Relaxed structures: SnI4

In SnI4, every Sn atom was replaced by Si, Ge, Zr or Pb. Each began in the structure of SnI4, and the atoms and the lattice relaxed within its symmetry.

SnI4 (P-43m), relaxed in LDA (CP2K):
{"group": "P-43m", "cell": {"a": 5.925}, "sites": [["I", "4e", 0.2604, 0.2604, 0.2604], ["Sn", "1a", 0, 0, 0]]}

SiI4 (P-43m), relaxed in r2SCAN+D3(BJ) (VASP) (doubtful):
{"group": "P-43m", "cell": {"a": 6.098}, "sites": [["I", "4e", 0.2308, 0.2308, 0.2308], ["Si", "1a", 0, 0, 0]]}

SiI4 (P-43m), relaxed in rev-vdW-DF2 (VASP):
{"group": "P-43m", "cell": {"a": 6.004}, "sites": [["I", "4e", 0.2366, 0.2366, 0.2366], ["Si", "1a", 0, 0, 0]]}

SiI4 (P-43m), relaxed in LDA (CP2K):
{"group": "P-43m", "cell": {"a": 5.874}, "sites": [["I", "4e", 0.2396, 0.2396, 0.2396], ["Si", "1a", 0, 0, 0]]}

GeI4 (P-43m), relaxed in r2SCAN+D3(BJ) (VASP) (doubtful):
{"group": "P-43m", "cell": {"a": 6.092}, "sites": [["Ge", "1a", 0, 0, 0], ["I", "4e", 0.2385, 0.2385, 0.2385]]}

GeI4 (P-43m), relaxed in rev-vdW-DF2 (VASP):
{"group": "P-43m", "cell": {"a": 5.996}, "sites": [["Ge", "1a", 0, 0, 0], ["I", "4e", 0.2452, 0.2452, 0.2452]]}

GeI4 (P-43m), relaxed in LDA (CP2K):
{"group": "P-43m", "cell": {"a": 5.842}, "sites": [["Ge", "1a", 0, 0, 0], ["I", "4e", 0.2483, 0.2483, 0.2483]]}

ZrI4 (P-43m), relaxed in r2SCAN+D3(BJ) (VASP) (doubtful):
{"group": "P-43m", "cell": {"a": 6.203}, "sites": [["I", "4e", 0.25, 0.25, 0.25], ["Zr", "1a", 0, 0, 0]]}

ZrI4 (P-43m), relaxed in LDA (CP2K):
{"group": "P-43m", "cell": {"a": 6.0}, "sites": [["I", "4e", 0.2559, 0.2559, 0.2559], ["Zr", "1a", 0, 0, 0]]}

PbI4 (P-43m), relaxed in r2SCAN+D3(BJ) (VASP):
{"group": "P-43m", "cell": {"a": 6.077}, "sites": [["I", "4e", 0.2659, 0.2659, 0.2659], ["Pb", "1a", 0, 0, 0]]}

PbI4 (P-43m), relaxed in rev-vdW-DF2 (VASP):
{"group": "P-43m", "cell": {"a": 5.993}, "sites": [["I", "4e", 0.2763, 0.2763, 0.2763], ["Pb", "1a", 0, 0, 0]]}

PbI4 (P-43m), relaxed in LDA (CP2K):
{"group": "P-43m", "cell": {"a": 5.859}, "sites": [["I", "4e", 0.2756, 0.2756, 0.2756], ["Pb", "1a", 0, 0, 0]]}

GeI4 (P-43m), held on the lattice of SnI4, relaxed in r2SCAN+D3(BJ) (VASP):
{"group": "P-43m", "cell": {"a": 6.151}, "sites": [["Ge", "1a", 0, 0, 0], ["I", "4e", 0.2362, 0.2362, 0.2362]]}

GeI4 (P-43m), held on the lattice of SnI4, relaxed in rev-vdW-DF2 (VASP):
{"group": "P-43m", "cell": {"a": 6.075}, "sites": [["Ge", "1a", 0, 0, 0], ["I", "4e", 0.242, 0.242, 0.242]]}

GeI4 (P-43m), held on the lattice of SnI4, relaxed in LDA (CP2K):
{"group": "P-43m", "cell": {"a": 5.931}, "sites": [["Ge", "1a", 0, 0, 0], ["I", "4e", 0.2443, 0.2443, 0.2443]]}
